Relaxed structures: SnO2

In SnO2, every Sn atom was replaced by Mn or Ge. Each began in the structure of SnO2, and the atoms and the lattice relaxed within its symmetry.

MnO2 (I4/m), spin-polarized, not the ground state, relaxed in r2SCAN (VASP):
{"group": "I4/m", "cell": {"a": 9.725, "c": 2.856}, "sites": [["Mn", "8h", 0.1517, 0.3322, 0], ["O", "8h", 0.0424, 0.6638, 0], ["O", "8h", 0.1555, 0.2032, 0.5]]}

MnO2 (I4/m), spin-polarized, not the ground state, relaxed in PBEsol (VASP):
{"group": "I4/m", "cell": {"a": 9.712, "c": 2.84}, "sites": [["Mn", "8h", 0.1518, 0.3322, 0], ["O", "8h", 0.0421, 0.6648, 0], ["O", "8h", 0.1554, 0.2032, 0.5]]}

GeO2 (I4/m), relaxed in r2SCAN (VASP):
{"group": "I4/m", "cell": {"a": 9.764, "c": 2.871}, "sites": [["Ge", "8h", 0.1493, 0.331, 0], ["O", "8h", 0.0422, 0.6616, 0], ["O", "8h", 0.1543, 0.2049, 0.5]]}

GeO2 (I4/m), relaxed in PBEsol (VASP):
{"group": "I4/m", "cell": {"a": 9.794, "c": 2.879}, "sites": [["Ge", "8h", 0.1496, 0.3311, 0], ["O", "8h", 0.0422, 0.6618, 0], ["O", "8h", 0.1537, 0.2047, 0.5]]}
